Relaxed structures: Pd3Ag2AuO6

In Pd3Ag2AuO6, every Au atom was replaced by Li, Na or Cu. Each began in the structure of Pd3Ag2AuO6, and the atoms and the lattice relaxed within its symmetry.

Pd3Ag2AuO6 (P2/m), relaxed in PBEsol+U (VASP):
{"group": "P2/m", "cell": {"a": 4.477, "b": 5.35, "c": 6.889, "beta": 102.16}, "sites": [["Ag", "2m", 0.3391, 0, 0.665], ["Au", "1a", 0, 0, 0], ["O", "2k", 0, 0.2549, 0.5], ["O", "4o", 0.3123, 0.2495, 0.1565], ["Pd", "1e", 0.5, 0.5, 0], ["Pd", "2n", 0.1451, 0.5, 0.3245]]}

Pd3Ag2AuO6 (P2/m), relaxed in rMS-RPBEl (VASP):
{"group": "P2/m", "cell": {"a": 4.545, "b": 5.402, "c": 7.006, "beta": 101.55}, "sites": [["Ag", "2m", 0.3412, 0, 0.6658], ["Au", "1a", 0, 0, 0], ["O", "2k", 0, 0.2562, 0.5], ["O", "4o", 0.3044, 0.2496, 0.1525], ["Pd", "1e", 0.5, 0.5, 0], ["Pd", "2n", 0.1396, 0.5, 0.3228]]}

Pd3Ag2AuO6 (P2/m), relaxed in HISS (our DFT code):
{"group": "P2/m", "cell": {"a": 4.474, "b": 5.319, "c": 6.962, "beta": 101.75}, "sites": [["Ag", "2m", 0.3481, 0, 0.6666], ["Au", "1a", 0, 0, 0], ["O", "2k", 0, 0.256, 0.5], ["O", "4o", 0.2886, 0.2503, 0.1448], ["Pd", "1e", 0.5, 0.5, 0], ["Pd", "2n", 0.1349, 0.5, 0.3227]]}

Pd3Ag2AuO6 (P2/m), relaxed in LDA (SIESTA):
{"group": "P2/m", "cell": {"a": 4.404, "b": 5.353, "c": 6.829, "beta": 102.36}, "sites": [["Ag", "2m", 0.3384, 0, 0.6646], ["Au", "1a", 0, 0, 0], ["O", "2k", 0, 0.2557, 0.5], ["O", "4o", 0.3169, 0.2512, 0.1588], ["Pd", "1e", 0.5, 0.5, 0], ["Pd", "2n", 0.1472, 0.5, 0.3252]]}

Pd3LiAg2O6 (P2/m), relaxed in PBEsol (our DFT code):
{"group": "P2/m", "cell": {"a": 4.312, "b": 5.378, "c": 6.736, "beta": 107.0}, "sites": [["Ag", "2m", 0.3579, 0, 0.6741], ["Li", "1a", 0, 0, 0], ["O", "2k", 0, 0.252, 0.5], ["O", "4o", 0.3083, 0.2562, 0.1543], ["Pd", "1e", 0.5, 0.5, 0], ["Pd", "2n", 0.1574, 0.5, 0.328]]}

Pd3LiAg2O6 (P2/m), relaxed in LDA (SIESTA):
{"group": "P2/m", "cell": {"a": 4.261, "b": 5.371, "c": 6.65, "beta": 107.34}, "sites": [["Ag", "2m", 0.3612, 0, 0.6743], ["Li", "1a", 0, 0, 0], ["O", "2k", 0, 0.2536, 0.5], ["O", "4o", 0.3014, 0.2569, 0.1504], ["Pd", "1e", 0.5, 0.5, 0], ["Pd", "2n", 0.1542, 0.5, 0.3263]]}

Pd3NaAg2O6 (P2/m), relaxed in PBEsol (our DFT code):
{"group": "P2/m", "cell": {"a": 4.378, "b": 5.446, "c": 6.901, "beta": 104.07}, "sites": [["Ag", "2m", 0.3375, 0, 0.6639], ["Na", "1a", 0, 0, 0], ["O", "2k", 0, 0.2544, 0.5], ["O", "4o", 0.3527, 0.2624, 0.1771], ["Pd", "1e", 0.5, 0.5, 0], ["Pd", "2n", 0.1855, 0.5, 0.3423]]}

Pd3NaAg2O6 (P2/m), relaxed in LDA (SIESTA):
{"group": "P2/m", "cell": {"a": 4.31, "b": 5.467, "c": 6.793, "beta": 105.09}, "sites": [["Ag", "2m", 0.3433, 0, 0.6645], ["Na", "1a", 0, 0, 0], ["O", "2k", 0, 0.2563, 0.5], ["O", "4o", 0.3435, 0.2644, 0.173], ["Pd", "1e", 0.5, 0.5, 0], ["Pd", "2n", 0.1793, 0.5, 0.3399]]}

Pd3CuAg2O6 (P2/m), relaxed in PBEsol (our DFT code):
{"group": "P2/m", "cell": {"a": 4.367, "b": 5.295, "c": 6.807, "beta": 104.14}, "sites": [["Ag", "2m", 0.3508, 0, 0.6723], ["Cu", "1a", 0, 0, 0], ["O", "2k", 0, 0.2525, 0.5], ["O", "4o", 0.2937, 0.2461, 0.1464], ["Pd", "1e", 0.5, 0.5, 0], ["Pd", "2n", 0.1389, 0.5, 0.3195]]}

Pd3CuAg2O6 (P2/m), relaxed in PBEsol+U (VASP):
{"group": "P2/m", "cell": {"a": 4.361, "b": 5.304, "c": 6.789, "beta": 104.55}, "sites": [["Ag", "2m", 0.3509, 0, 0.6726], ["Cu", "1a", 0, 0, 0], ["O", "2k", 0, 0.2521, 0.5], ["O", "4o", 0.2969, 0.2473, 0.1478], ["Pd", "1e", 0.5, 0.5, 0], ["Pd", "2n", 0.1427, 0.5, 0.3211]]}

Pd3CuAg2O6 (P2/m), relaxed in rMS-RPBEl (VASP):
{"group": "P2/m", "cell": {"a": 4.439, "b": 5.352, "c": 6.9, "beta": 103.71}, "sites": [["Ag", "2m", 0.3504, 0, 0.6727], ["Cu", "1a", 0, 0, 0], ["O", "2k", 0, 0.2533, 0.5], ["O", "4o", 0.2934, 0.2468, 0.1462], ["Pd", "1e", 0.5, 0.5, 0], ["Pd", "2n", 0.1387, 0.5, 0.3197]]}

Pd3CuAg2O6 (P2/m), relaxed in HSE06 (our DFT code):
{"group": "P2/m", "cell": {"a": 4.417, "b": 5.25, "c": 6.872, "beta": 103.08}, "sites": [["Ag", "2m", 0.354, 0, 0.6724], ["Cu", "1a", 0, 0, 0], ["O", "2k", 0, 0.2517, 0.5], ["O", "4o", 0.2852, 0.2445, 0.1418], ["Pd", "1e", 0.5, 0.5, 0], ["Pd", "2n", 0.1349, 0.5, 0.3189]]}

Pd3CuAg2O6 (P2/m), relaxed in HISS (our DFT code):
{"group": "P2/m", "cell": {"a": 4.393, "b": 5.215, "c": 6.868, "beta": 102.93}, "sites": [["Ag", "2m", 0.3563, 0, 0.6721], ["Cu", "1a", 0, 0, 0], ["O", "2k", 0, 0.2518, 0.5], ["O", "4o", 0.2781, 0.2433, 0.138], ["Pd", "1e", 0.5, 0.5, 0], ["Pd", "2n", 0.1308, 0.5, 0.3175]]}

Pd3CuAg2O6 (P2/m), relaxed in LDA (SIESTA):
{"group": "P2/m", "cell": {"a": 4.301, "b": 5.303, "c": 6.732, "beta": 104.43}, "sites": [["Ag", "2m", 0.351, 0, 0.6726], ["Cu", "1a", 0, 0, 0], ["O", "2k", 0, 0.2534, 0.5], ["O", "4o", 0.2948, 0.2479, 0.1468], ["Pd", "1e", 0.5, 0.5, 0], ["Pd", "2n", 0.14, 0.5, 0.3198]]}

Pd3CuAg2O6 (P2/m), held on the lattice of Pd3Ag2AuO6, relaxed in r2SCAN (our DFT code):
{"group": "P2/m", "cell": {"a": 4.484, "b": 5.391, "c": 6.953, "beta": 101.9}, "sites": [["Ag", "2m", 0.3535, 0, 0.673], ["Cu", "1a", 0, 0, 0], ["O", "2k", 0, 0.254, 0.5], ["O", "4o", 0.2847, 0.245, 0.1417], ["Pd", "1e", 0.5, 0.5, 0], ["Pd", "2n", 0.1317, 0.5, 0.3167]]}

Pd3CuAg2O6 (P2/m), held on the lattice of Pd3Ag2AuO6, relaxed in PBEsol (our DFT code):
{"group": "P2/m", "cell": {"a": 4.476, "b": 5.349, "c": 6.896, "beta": 102.07}, "sites": [["Ag", "2m", 0.352, 0, 0.6724], ["Cu", "1a", 0, 0, 0], ["O", "2k", 0, 0.2528, 0.5], ["O", "4o", 0.2901, 0.2454, 0.1446], ["Pd", "1e", 0.5, 0.5, 0], ["Pd", "2n", 0.135, 0.5, 0.3179]]}

Pd3CuAg2O6 (P2/m), held on the lattice of Pd3Ag2AuO6, relaxed in LDA (SIESTA):
{"group": "P2/m", "cell": {"a": 4.404, "b": 5.353, "c": 6.83, "beta": 102.35}, "sites": [["Ag", "2m", 0.352, 0, 0.6722], ["Cu", "1a", 0, 0, 0], ["O", "2k", 0, 0.2528, 0.5], ["O", "4o", 0.2927, 0.2465, 0.1459], ["Pd", "1e", 0.5, 0.5, 0], ["Pd", "2n", 0.1361, 0.5, 0.3182]]}
